Relaxed structures: Sr3FeWO7

In Sr3FeWO7, every W atom was replaced by Mo or Te. Each began in the structure of Sr3FeWO7, and the atoms and the lattice relaxed within its symmetry.

Sr3FeWO7 (I4mm), spin-polarized, unstable to distortion according to a learned potential, relaxed in PBE (VASP):
{"group": "I4mm", "cell": {"a": 3.929, "c": 21.662}, "sites": [["Fe", "2a", 0, 0, 0.1059], ["O", "2a", 0, 0, 0.201], ["O", "2a", 0, 0, 0.8072], ["O", "2a", 0, 0, 0.987], ["O", "4b", 0, 0.5, 0.0968], ["O", "4b", 0, 0.5, 0.3969], ["Sr", "2a", 0, 0, 0.3089], ["Sr", "2a", 0, 0, 0.5203], ["Sr", "2a", 0, 0, 0.6821], ["W", "2a", 0, 0, 0.9003]]}

Sr3FeMoO7 (I4mm), spin-polarized, relaxed in PBE (VASP) (doubtful):
{"group": "I4mm", "cell": {"a": 3.919, "c": 21.051}, "sites": [["Fe", "2a", 0, 0, 0.1], ["Mo", "2a", 0, 0, 0.9033], ["O", "2a", 0, 0, 0.1978], ["O", "2a", 0, 0, 0.8069], ["O", "2a", 0, 0, 0.994], ["O", "4b", 0, 0.5, 0.0952], ["O", "4b", 0, 0.5, 0.4012], ["Sr", "2a", 0, 0, 0.3101], ["Sr", "2a", 0, 0, 0.5136], ["Sr", "2a", 0, 0, 0.6814]]}
